Lu2PBi (R-3m)

Lu2PBi was built from La2PBi (R-3m; itself made from LaBi by substitution) by replacing La by Lu.

How was it computed?
We optimised the atoms and lattice with plane-wave PBEsol in VASP, keeping the symmetry. For comparison we relaxed it with the machine-learned potential PET-OMAD-S, r2SCAN (VASP) and revPBE (GPAW).

Computing times, on virtual CPUs of a shared server
Method | k-points | One run
PBEsol (VASP) | 11×11×11 | not given
revPBE (GPAW) | 11×11×11 | 3.3 min on 8 CPUs
r2SCAN (VASP) | 11×11×11 | not given
PET-OMAD-S | n/a | under 1 s on 1 CPU
One run is the wall time to compute the 4-atom cell from scratch, at fixed geometry with those k-points, plus any analysis of its bands, orbitals and charges, which differs between methods.

The density of states is a broadened average over interpolated bands, and can be 20% or more from the value at the Fermi level itself. The formation energy's elemental references include orthorhombic P. The Fermi velocity is from interpolated bands, which at times puts it 10 to 20% too low.

Where are the atoms?
The crystal is trigonal (R-3m). Its primitive cell in POSCAR format:
Lu2PBi
1.0
-4.0158 0 0
2.0079 -3.4778 0
2.0079 1.1593 6.9062
P Lu Bi
1 2 1
Direct
0 0 0
0.4766 0.7383 0.2148
0.5234 0.2617 0.7852
0 0.5 0.5

What is known of its stability?
At 0 K, local-orbital PBE in the program CP2K finds no imaginary vibration at the zone centre.

What does the calculation predict?
Formation energy (eV/atom): PBEsol gives −1.170, PET-OMAD-S gives −1.059, r2SCAN gives −1.335, revPBE gives −1.078
Volume per atom (Å³): PBEsol gives 24.11, PET-OMAD-S gives 24.24, r2SCAN gives 24.90, revPBE gives 25.73
Bulk modulus (GPa): PET-OMAD-S gives 62
Density of states at E_F (states/eV per atom): PBEsol gives 0.31, r2SCAN gives 0.17, revPBE gives 0.30
Shear modulus (GPa): PET-OMAD-S gives 21
Debye temperature from elasticity (K): PET-OMAD-S gives 165
Highest phonon at Γ (cm⁻¹): PET-OMAD-S gives 266
Mean Fermi velocity (10⁵ m/s): PBEsol gives 5.7, r2SCAN gives 6.6, revPBE gives 5.6

It has no band gap in PBEsol, and the states at the Fermi level are mainly Lu d and Bi p. Local-orbital PBE in the program CP2K disagrees on the Debye temperature from elasticity, giving 232 K.